Relaxed structures: In2PAs

The amount of Pb in In2PAs was varied, by putting it in place of one In atom (next to 4 P) in cells of 32, 16 and 8 atoms. In each cell the atoms and the lattice relaxed.

In2PAs (P-4m2), relaxed in LDA (GPAW):
{"group": "P-4m2", "cell": {"a": 4.185, "c": 11.804}, "sites": [["As", "2g", 0, 0.5, 0.3708], ["In", "1a", 0, 0, 0], ["In", "1d", 0, 0, 0.5], ["In", "2f", 0.5, 0.5, 0.2415], ["P", "2g", 0, 0.5, 0.8792]]}

Pb substituting for In (next to 4 P) in In2PAs (P-4m2), 6.25% Pb, relaxed in LDA (GPAW):
{"group": "I-4m2", "cell": {"a": 8.417, "c": 23.697}, "sites": [["As", "8i", 0, 0.2475, 0.6871], ["As", "8i", 0, 0.2516, 0.1847], ["In", "2b", 0, 0, 0.5], ["In", "2c", 0, 0.5, 0.25], ["In", "2d", 0, 0.5, 0.75], ["In", "4e", 0, 0, 0.2479], ["In", "4f", 0, 0.5, 0.0007], ["In", "16j", 0.2471, 0.2475, 0.3782], ["P", "8i", 0, 0.2492, 0.4397], ["P", "8i", 0, 0.2617, 0.9364], ["Pb", "2a", 0, 0, 0]]}

Pb substituting for In (next to 4 P) in In2PAs (P-4m2), 12.5% Pb, relaxed in LDA (GPAW):
{"group": "I-42m", "cell": {"a": 5.977, "c": 23.836}, "sites": [["As", "8i", 0.2456, 0.2456, 0.1865], ["In", "2b", 0, 0, 0.5], ["In", "4e", 0, 0, 0.2523], ["In", "8h", 0, 0.5, 0.1229], ["P", "8i", 0.2384, 0.2384, 0.4362], ["Pb", "2a", 0, 0, 0]]}

Pb substituting for In (next to 4 P) in In2PAs (P-4m2), 25% Pb, relaxed in LDA (GPAW):
8
Lattice="4.2814 0 0 0 4.2814 0 0 0 11.9702" pbc="T T T"
Pb 0 0 0
P 2.141 0 1.592
In 2.141 2.141 2.996
As 0 2.141 4.489
In 0 0 5.985
As 2.141 0 7.481
In 2.141 2.141 8.974
P 0 2.141 10.378
